Trigonal LaPd2Al from first principles

LaPd2Al was built from LaPd2Sn (R-3m) by replacing Sn by Al.

We optimised the atoms and lattice with plane-wave r2SCAN in our DFT code, keeping the symmetry. For comparison we relaxed it with the hybrid HSE06 (our DFT code).

Computing times, on virtual CPUs of a shared AMD EPYC server
Method | k-points | One run
r2SCAN (our DFT code) | 9×9×9 | 31 s on 1 CPU
rSCAN (GPAW) | 9×9×9 | not given
SCAN+rVV10 (VASP) | 9×9×9 | not given
HSE06 (our DFT code) | 7×7×7 | 49 s on 2 CPUs
PBEsol+DMFT (w2dynamics) | 12×12×12 | not given
One run is the wall time to compute the 4-atom cell from scratch, at fixed geometry with those k-points, plus any analysis of its bands, orbitals and charges, which differs between methods. DMFT's k-points and times are for primitive cells, which can have fewer atoms, and one run covers its bands and all the iterations of its loop.

The plasma energy is the unscreened one, from the bands' slopes on the Fermi surface, which was sampled on a fine grid of its own, and not on the k-mesh. It is not the plasmon's energy, which is shifted by transitions between bands. Among metals that have been measured, Drude fits to optical data mostly come within 10% of such values for simple and noble metals. They are up to about 40% lower for transition metals and their compounds, and lower still for strongly correlated ones. The mean over directions is a root mean square, and can be far from the value in any one direction: here the values in the basal plane and along c differ by a factor of up to 1.5. The resistivity is only the part that phonons cause in a perfect, ordered crystal, by the Boltzmann equation with harmonic phonons and no thermal expansion. In tests, half of 74 compounds measured 1.1 to 2 times r2SCAN's value, or 1.2 to 2.1 times PBEsol's, in part from their defects. A quarter measured more, carbides often several times as much, and a few about a third less than was computed. The mean over directions is the inverse of the mean conductivity, and is near a polycrystal's value. HSE06 tends to make a metal's bands too wide and its moments too large, so a GGA is often nearer to measurement.

Property | r2SCAN | HSE06
Formation energy (eV/atom) | −0.908 | −1.035
Volume per atom (Å³) | 20.89 | 20.88
Resistivity from phonons at 300 K (mean over directions), in μΩ cm | 16.7 | n/a
Drude plasma energy (mean over directions), in eV | 5.24 | n/a

It has no band gap in r2SCAN. It has none in HSE06 either. Dynamical mean-field theory (PBEsol+DMFT in w2dynamics; U = 5.1 eV and J = 0.7 eV on Pd d; no 4f states) describes the paramagnet at 600 K. Such results depend on U and J. The paramagnet is a Fermi liquid. It has a mass enhancement of 1.0 and no large unscreened d moment.

At 0 K, r2SCAN finds no imaginary vibration in a supercell of 256 atoms.

data_LaPd2Al
_symmetry_space_group_name_H-M 'R-3m'
_symmetry_Int_Tables_number 166
_cell_length_a 4.393
_cell_length_b 4.393
_cell_length_c 15.003
_cell_angle_alpha 90
_cell_angle_beta 90
_cell_angle_gamma 120
loop_
_atom_site_label
_atom_site_fract_x
_atom_site_fract_y
_atom_site_fract_z
Pd1 0 0 0.2075
Al1 0 0 0.5
La1 0 0 0